Relaxed structures: SrLaAgSeTe2

One point defect at a time was put into SrLaAgSeTe2: Se vacancy; Se-on-Te antisite. The perfect cell has 36 atoms. Its lattice was held, and the atoms relaxed.

SrLaAgSeTe2 (Cmcm), relaxed in PBEsol:
{"group": "Cmcm", "cell": {"a": 4.419, "b": 14.416, "c": 11.053}, "sites": [["Ag", "4c", 0, 0.4772, 0.25], ["La", "4a", 0, 0, 0], ["Se", "4c", 0, 0.0826, 0.25], ["Sr", "4c", 0, 0.2639, 0.75], ["Te", "8f", 0, 0.3483, 0.0649]]}

SrLaAgSeTe2 (Cmcm), relaxed in r2SCAN+D3(BJ)-ATM:
{"group": "Cmcm", "cell": {"a": 4.477, "b": 14.608, "c": 11.178}, "sites": [["Ag", "4c", 0, 0.4775, 0.25], ["La", "4a", 0, 0, 0], ["Se", "4c", 0, 0.0833, 0.25], ["Sr", "4c", 0, 0.2638, 0.75], ["Te", "8f", 0, 0.3499, 0.0646]]}

A neutral Se vacancy in SrLaAgSeTe2 (Cmcm), 36-atom cell, relaxed in HSE06:
{"group": "Amm2", "cell": {"a": 11.232, "b": 13.489, "c": 14.656}, "sites": [["Ag", "2a", 0, 0, 0.813], ["Ag", "2b", 0.5, 0, 0.8552], ["Ag", "4d", 0, 0.1043, 0.3174], ["Ag", "4e", 0.5, 0.169, 0.3561], ["La", "4c", 0.2617, 0, 0.3287], ["La", "8f", 0.2466, 0.1668, 0.8333], ["Se", "2b", 0.5, 0, 0.245], ["Se", "4d", 0, 0.169, 0.9152], ["Se", "4e", 0.5, 0.167, 0.7503], ["Sr", "2a", 0, 0, 0.068], ["Sr", "2b", 0.5, 0, 0.5984], ["Sr", "4d", 0, 0.1728, 0.572], ["Sr", "4e", 0.5, 0.1681, 0.0948], ["Te", "4c", 0.1828, 0, 0.6822], ["Te", "4c", 0.3142, 0, 0.982], ["Te", "8f", 0.1815, 0.1672, 0.1869], ["Te", "8f", 0.3123, 0.1644, 0.4816]]}

A neutral Se vacancy in SrLaAgSeTe2 (Cmcm), 36-atom cell, relaxed in PBEsol:
{"group": "Amm2", "cell": {"a": 11.053, "b": 13.256, "c": 14.416}, "sites": [["Ag", "2a", 0, 0, 0.812], ["Ag", "2b", 0.5, 0, 0.8557], ["Ag", "4d", 0, 0.1053, 0.3183], ["Ag", "4e", 0.5, 0.1682, 0.3564], ["La", "4c", 0.2603, 0, 0.3301], ["La", "8f", 0.2475, 0.1667, 0.833], ["Se", "2b", 0.5, 0, 0.2465], ["Se", "4d", 0, 0.1698, 0.9136], ["Se", "4e", 0.5, 0.1669, 0.7506], ["Sr", "2a", 0, 0, 0.067], ["Sr", "2b", 0.5, 0, 0.5985], ["Sr", "4d", 0, 0.1706, 0.5687], ["Sr", "4e", 0.5, 0.1676, 0.0958], ["Te", "4c", 0.1824, 0, 0.6795], ["Te", "4c", 0.3148, 0, 0.9846], ["Te", "8f", 0.1801, 0.1668, 0.1851], ["Te", "8f", 0.3132, 0.1652, 0.4843]]}

A neutral Se vacancy in SrLaAgSeTe2 (Cmcm), 36-atom cell, relaxed in r2SCAN:
{"group": "Amm2", "cell": {"a": 11.246, "b": 13.509, "c": 14.699}, "sites": [["Ag", "2a", 0, 0, 0.8126], ["Ag", "2b", 0.5, 0, 0.8552], ["Ag", "4d", 0, 0.1022, 0.3185], ["Ag", "4e", 0.5, 0.169, 0.356], ["La", "4c", 0.2613, 0, 0.3288], ["La", "8f", 0.2467, 0.1667, 0.8332], ["Se", "2b", 0.5, 0, 0.2454], ["Se", "4d", 0, 0.1684, 0.9149], ["Se", "4e", 0.5, 0.1669, 0.7505], ["Sr", "2a", 0, 0, 0.0675], ["Sr", "2b", 0.5, 0, 0.5988], ["Sr", "4d", 0, 0.1727, 0.5706], ["Sr", "4e", 0.5, 0.168, 0.0953], ["Te", "4c", 0.1822, 0, 0.682], ["Te", "4c", 0.3149, 0, 0.9819], ["Te", "8f", 0.1806, 0.1671, 0.1873], ["Te", "8f", 0.313, 0.1647, 0.4814]]}

A neutral Se-on-Te antisite in SrLaAgSeTe2 (Cmcm), 36-atom cell, relaxed in HSE06 (doubtful: the result may have an error that comes from the set-up or the analysis):
36
Lattice="6.7446 7.3282 0 -6.7446 7.3282 0 0 0 11.2324" pbc="T T T"
La -6.684 7.266 0.021
La -2.308 7.266 0.021
La 2.248 7.34 0.005
Te 0.003 5.141 0.721
Te 4.493 5.141 0.721
Se -4.496 5.331 0.746
Sr -2.278 3.498 2.717
Sr 0.03 10.826 2.717
Se -0.005 1.217 2.806
Sr 2.248 3.457 2.817
Ag -4.496 7.005 2.821
Ag 0.003 7.009 2.806
Ag 4.494 7.009 2.806
Se -2.243 8.545 2.806
Se 2.248 8.559 2.808
Te -4.496 5.122 4.862
Te -0.004 5.137 4.883
Te 4.501 5.137 4.883
La -2.247 7.321 5.611
La 2.248 7.323 5.625
La -0.001 14.649 5.611
Te -4.496 9.511 6.336
Te -0.001 9.506 6.349
Te 4.498 9.506 6.349
Sr 0 3.851 8.429
Se -2.259 6.097 8.427
Se 2.248 6.115 8.433
Ag -4.496 7.654 8.417
Ag -0.01 7.655 8.439
Ag 4.507 7.655 8.439
Sr -2.248 11.179 8.429
Se 0.011 13.426 8.427
Sr 2.248 11.16 8.46
Te -4.496 9.508 10.509
Te -0.02 9.51 10.54
Te 4.516 9.51 10.54

A neutral Se-on-Te antisite in SrLaAgSeTe2 (Cmcm), 36-atom cell, relaxed in PBEsol (doubtful: the result may have an error that comes from the set-up or the analysis):
36
Lattice="6.6282 7.208 0 -6.6282 7.208 0 0 0 11.0528" pbc="T T T"
La -2.266 7.141 0.021
La 2.209 7.225 0.005
La 0.056 14.349 0.021
Te 0.01 5.023 0.713
Te 4.409 5.023 0.713
Se -4.419 5.191 0.758
Sr -2.248 3.444 2.675
Sr 0.038 10.652 2.675
Se -0.008 1.195 2.757
Sr 2.209 3.393 2.768
Ag -4.419 6.884 2.777
Ag 0.003 6.887 2.76
Ag 4.416 6.887 2.76
Se -2.202 8.403 2.757
Se 2.209 8.412 2.767
Te -4.419 5.008 4.79
Te -0.008 5.016 4.795
Te 4.427 5.016 4.795
La -2.207 7.205 5.52
La 2.209 7.199 5.533
La 6.625 7.205 5.52
Te -4.419 9.392 6.243
Te 0.003 9.389 6.251
Te 4.416 9.389 6.251
Sr 0.001 3.795 8.293
Se -2.217 6.003 8.289
Se 2.209 6.019 8.299
Ag -4.419 7.531 8.282
Ag -0.008 7.536 8.3
Ag 4.426 7.536 8.3
Sr -2.211 11.003 8.293
Sr 2.209 10.985 8.334
Se 0.008 13.211 8.289
Te -4.419 9.38 10.337
Te -0.029 9.384 10.364
Te 4.448 9.384 10.364

A neutral Se-on-Te antisite in SrLaAgSeTe2 (Cmcm), 36-atom cell, relaxed in r2SCAN (doubtful: the result may have an error that comes from the set-up or the analysis):
36
Lattice="6.7544 7.3496 0 -6.7544 7.3496 0 0 0 11.2463" pbc="T T T"
La -6.695 7.287 0.021
La -2.311 7.287 0.021
La 2.251 7.361 0.005
Te 0.003 5.159 0.729
Te 4.5 5.159 0.729
Se -4.503 5.339 0.753
Sr -2.284 3.503 2.716
Sr 0.033 10.853 2.716
Se -0.006 1.217 2.808
Sr 2.251 3.459 2.82
Ag -4.503 7.026 2.823
Ag 0.003 7.03 2.811
Ag 4.5 7.03 2.811
Se -2.246 8.567 2.808
Se 2.251 8.581 2.812
Te -4.503 5.14 4.858
Te -0.005 5.154 4.881
Te 4.508 5.154 4.881
La -2.25 7.343 5.617
La 2.251 7.345 5.631
La -0.001 14.692 5.617
Te -4.503 9.537 6.353
Te -0.001 9.532 6.366
Te 4.504 9.532 6.366
Sr 0 3.871 8.44
Se -2.262 6.119 8.438
Se 2.251 6.136 8.444
Ag -4.503 7.674 8.428
Ag -0.01 7.678 8.449
Ag 4.513 7.678 8.449
Sr -2.251 11.22 8.44
Se 0.011 13.468 8.438
Sr 2.251 11.202 8.476
Te -4.503 9.531 10.516
Te -0.019 9.536 10.547
Te 4.522 9.536 10.547

A neutral Se-on-Te antisite in SrLaAgSeTe2 (Cmcm), 36-atom cell, relaxed in r2SCAN+D3(BJ)-ATM (doubtful: the result may have an error that comes from the set-up or the analysis):
36
Lattice="6.7162 7.3038 0 -6.7162 7.3038 0 0 0 11.178" pbc="T T T"
La -6.658 7.239 0.02
La -2.297 7.239 0.02
La 2.239 7.317 0.005
Te 0.005 5.113 0.72
Te 4.472 5.113 0.72
Se -4.477 5.284 0.748
Sr -2.274 3.487 2.701
Sr 0.035 10.791 2.701
Se -0.006 1.218 2.79
Sr 2.239 3.441 2.802
Ag -4.477 6.978 2.805
Ag 0.003 6.983 2.793
Ag 4.474 6.983 2.793
Se -2.233 8.522 2.79
Se 2.239 8.535 2.796
Te -4.477 5.096 4.836
Te -0.006 5.107 4.855
Te 4.483 5.107 4.855
La -2.237 7.298 5.583
La 2.239 7.298 5.597
La -0.002 14.602 5.583
Te -4.477 9.492 6.31
Te 0 9.488 6.322
Te 4.477 9.488 6.322
Sr 0 3.843 8.388
Se -2.249 6.073 8.386
Se 2.239 6.09 8.392
Ag -4.477 7.63 8.376
Ag -0.01 7.633 8.398
Ag 4.487 7.633 8.398
Sr -2.239 11.147 8.388
Sr 2.239 11.13 8.43
Se 0.01 13.376 8.386
Te -4.477 9.484 10.457
Te -0.021 9.49 10.487
Te 4.499 9.49 10.487
